Relaxed structures: MgZn2O3

One point defect at a time was put into MgZn2O3: O vacancy (site 2 of 4); O vacancy (site 4 of 4); Zn vacancy (site 1 of 3). The perfect cell has 24 atoms. Its lattice was held, and the atoms relaxed.

MgZn2O3 (Pmm2), relaxed in PBEsol+U+D3(BJ) (our DFT code):
{"group": "Pmm2", "cell": {"a": 3.221, "b": 9.643, "c": 4.497}, "sites": [["Mg", "2g", 0, 0.3329, 0.9974], ["O", "1b", 0, 0.5, 0.2447], ["O", "1c", 0.5, 0, 0.7525], ["O", "2g", 0, 0.1678, 0.2501], ["O", "2h", 0.5, 0.3337, 0.752], ["Zn", "1a", 0, 0, 0.0045], ["Zn", "1d", 0.5, 0.5, 0.4973], ["Zn", "2h", 0.5, 0.1667, 0.501]]}

A neutral O vacancy (site 2 of 4) in MgZn2O3 (Pmm2), 24-atom cell, relaxed in r2SCAN (our DFT code):
23
Lattice="-3.2323 0 -4.5256 3.2323 0 -4.5256 0 -9.6811 0" pbc="T T T"
Zn 0 -9.484 -8.84
O 0 -4.873 -7.992
O 0 -1.581 -7.891
Zn -1.474 -8.135 -6.88
Zn 1.474 -8.135 -6.88
Zn -1.629 -1.581 -6.746
Zn 1.629 -1.581 -6.746
O -1.59 -6.506 -5.701
O 1.59 -6.506 -5.701
O -1.616 -3.243 -5.653
O 1.616 -3.243 -5.653
O -1.657 -9.649 -5.586
O 1.657 -9.649 -5.586
Mg 0 -6.495 -4.535
Mg 0 -3.229 -4.533
Zn 0 0 -4.487
O 0 -4.862 -3.429
O 0 -1.634 -3.381
O 0 -8.066 -3.348
Zn -1.624 -4.851 -2.291
Zn 1.624 -4.851 -2.291
Mg 0 -6.453 -0.119
Mg 0 -3.185 -0.002

A neutral O vacancy (site 2 of 4) in MgZn2O3 (Pmm2), 24-atom cell, relaxed in PBEsol (VASP):
23
Lattice="-3.2407 0 -4.5211 3.2407 0 -4.5211 0 -9.7023 0" pbc="T T T"
Zn 0 -9.5 -8.824
O 0 -4.886 -7.985
O 0 -1.579 -7.88
Zn -1.476 -8.154 -6.876
Zn 1.476 -8.154 -6.876
Zn -1.633 -1.582 -6.737
Zn 1.633 -1.582 -6.737
O -1.593 -6.523 -5.7
O 1.593 -6.523 -5.7
O -1.663 -9.668 -5.577
O 1.663 -9.668 -5.577
O -1.621 -3.251 -5.65
O 1.621 -3.251 -5.65
Zn 0 -9.701 -4.481
Mg 0 -6.511 -4.532
Mg 0 -3.234 -4.529
O 0 -4.873 -3.427
O 0 -1.635 -3.375
O 0 -8.085 -3.343
Zn -1.628 -4.863 -2.291
Zn 1.628 -4.863 -2.291
Mg 0 -6.472 -0.122
Mg 0 -3.191 -0.002

A neutral O vacancy (site 2 of 4) in MgZn2O3 (Pmm2), 24-atom cell, relaxed in PBEsol+U+D3(BJ) (our DFT code):
23
Lattice="-3.2208 0 -4.4971 3.2208 0 -4.4971 0 -9.6426 0" pbc="T T T"
Zn 0 -9.44 -8.785
O 0 -4.86 -7.944
O 0 -1.567 -7.843
Zn -1.46 -8.101 -6.845
Zn 1.46 -8.101 -6.845
Zn -1.623 -1.572 -6.702
Zn 1.623 -1.572 -6.702
O -1.583 -6.485 -5.666
O 1.583 -6.485 -5.666
O -1.652 -9.604 -5.551
O 1.652 -9.604 -5.551
O -1.61 -3.23 -5.618
O 1.61 -3.23 -5.618
Zn 0 -9.639 -4.458
Mg 0 -6.47 -4.505
Mg 0 -3.214 -4.504
O 0 -4.842 -3.407
O 0 -1.625 -3.359
O 0 -8.033 -3.322
Zn -1.619 -4.835 -2.276
Zn 1.619 -4.835 -2.276
Mg 0 -6.446 -0.113
Mg 0 -3.173 0

A neutral O vacancy (site 4 of 4) in MgZn2O3 (Pmm2), 24-atom cell, relaxed in r2SCAN (our DFT code):
{"group": "Amm2", "cell": {"a": 9.681, "b": 6.465, "c": 9.051}, "sites": [["Mg", "4c", 0.331, 0, 0.0052], ["Mg", "4c", 0.3354, 0, 0.4967], ["O", "2b", 0.5, 0, 0.3686], ["O", "4c", 0.1679, 0, 0.3734], ["O", "4c", 0.1685, 0, 0.876], ["O", "4d", 0, 0.2491, 0.6241], ["O", "8f", 0.3364, 0.248, 0.6232], ["Zn", "2a", 0, 0, 0.4961], ["Zn", "2a", 0, 0, 0.9986], ["Zn", "4e", 0.5, 0.2201, 0.7613], ["Zn", "8f", 0.1682, 0.2491, 0.7484]]}

A neutral O vacancy (site 4 of 4) in MgZn2O3 (Pmm2), 24-atom cell, relaxed in PBEsol (VASP):
{"group": "Amm2", "cell": {"a": 9.702, "b": 6.481, "c": 9.042}, "sites": [["Mg", "4c", 0.3313, 0, 0.0051], ["Mg", "4c", 0.3353, 0, 0.4968], ["O", "2b", 0.5, 0, 0.3687], ["O", "4c", 0.1678, 0, 0.3732], ["O", "4c", 0.1686, 0, 0.8758], ["O", "4d", 0, 0.249, 0.624], ["O", "8f", 0.3367, 0.2479, 0.6235], ["Zn", "2a", 0, 0, 0.4959], ["Zn", "2a", 0, 0, 0.9985], ["Zn", "4e", 0.5, 0.2211, 0.7614], ["Zn", "8f", 0.1683, 0.249, 0.7483]]}

A neutral O vacancy (site 4 of 4) in MgZn2O3 (Pmm2), 24-atom cell, relaxed in PBEsol+U+D3(BJ) (our DFT code):
{"group": "Amm2", "cell": {"a": 9.643, "b": 6.442, "c": 8.994}, "sites": [["Mg", "4c", 0.3329, 0, 0.0046], ["Mg", "4c", 0.3355, 0, 0.4968], ["O", "2b", 0.5, 0, 0.3685], ["O", "4c", 0.168, 0, 0.3732], ["O", "4c", 0.1693, 0, 0.8761], ["O", "4d", 0, 0.249, 0.6239], ["O", "8f", 0.3372, 0.2479, 0.6235], ["Zn", "2a", 0, 0, 0.4959], ["Zn", "2a", 0, 0, 0.9982], ["Zn", "4e", 0.5, 0.2202, 0.7621], ["Zn", "8f", 0.1684, 0.2491, 0.7482]]}

A neutral Zn vacancy (site 1 of 3) in MgZn2O3 (Pmm2), 24-atom cell, spin-polarized, relaxed in r2SCAN (our DFT code):
23
Lattice="-3.2323 0 -4.5256 3.2323 0 -4.5256 0 -9.6811 0" pbc="T T T"
O -0.2 -8.085 -8.014
O -0.001 -4.818 -7.937
O -0.002 -1.64 -7.919
Zn -1.616 -8.081 -6.722
O -1.616 -3.235 -5.652
O 1.616 -3.221 -5.678
O -1.616 -6.458 -5.626
O 1.616 -0.22 -5.55
O -1.616 -0.025 -5.61
O 1.616 -6.185 -5.549
Mg 0.004 -3.224 -4.553
Mg 0.001 -6.444 -4.525
Mg 3.232 -6.444 -4.525
Zn 0.021 0.001 -4.512
Zn 3.211 0.001 -4.512
O 0.2 -8.085 -3.488
O 0.001 -4.818 -3.412
O 0.002 -1.64 -3.394
Zn 1.616 -4.853 -2.275
Zn -1.616 -4.816 -2.312
Zn -1.616 -1.608 -2.302
Zn 1.616 -1.619 -2.264
Mg -0.004 -3.224 -0.027

A neutral Zn vacancy (site 1 of 3) in MgZn2O3 (Pmm2), 24-atom cell, spin-polarized, relaxed in PBEsol (VASP):
23
Lattice="-3.2407 0 -4.5211 3.2407 0 -4.5211 0 -9.7023 0" pbc="T T T"
O -0.167 -8.107 -7.991
O 0.004 -4.828 -7.93
O 0.002 -1.638 -7.914
Zn -1.62 -8.094 -6.742
O -1.62 -3.241 -5.656
O 1.62 -3.22 -5.674
O -1.62 -6.474 -5.632
O -1.62 -0.024 -5.612
O 1.62 -6.201 -5.529
O 1.62 -0.221 -5.531
Mg 0.003 -3.233 -4.553
Zn 0.015 -9.688 -4.502
Zn 3.226 -9.688 -4.502
Mg -3.237 -6.469 -4.519
Mg -0.003 -6.469 -4.519
O 0.167 -8.107 -3.47
O -0.004 -4.828 -3.409
O -0.002 -1.638 -3.392
Zn 1.62 -4.868 -2.281
Zn -1.62 -4.837 -2.299
Zn -1.62 -1.612 -2.296
Zn 1.62 -1.623 -2.267
Mg -0.003 -3.233 -0.032

A neutral Zn vacancy (site 1 of 3) in MgZn2O3 (Pmm2), 24-atom cell, spin-polarized, relaxed in PBEsol+U+D3(BJ) (our DFT code):
23
Lattice="-3.2208 0 -4.4971 3.2208 0 -4.4971 0 -9.6426 0" pbc="T T T"
Zn -0.014 -9.637 -8.972
Mg 0.003 -6.434 -8.988
O -0.163 -8.051 -7.928
O -0.008 -4.802 -7.897
O -0.009 -1.633 -7.879
Zn -1.61 -8.051 -6.664
O 1.61 -3.199 -5.651
O -1.61 -6.426 -5.586
O -1.61 -3.225 -5.62
O -1.61 -0.035 -5.572
O 1.61 -6.192 -5.519
O 1.61 -0.151 -5.546
Zn 0.014 -9.637 -4.475
Mg -0.003 -6.434 -4.491
Mg 0.007 -3.215 -4.534
O 0.163 -8.051 -3.431
O 0.008 -4.802 -3.4
O 0.009 -1.633 -3.382
Zn -1.61 -4.802 -2.308
Zn 1.61 -4.838 -2.261
Zn -1.61 -1.592 -2.293
Zn 1.61 -1.617 -2.248
Mg -0.007 -3.215 -0.037
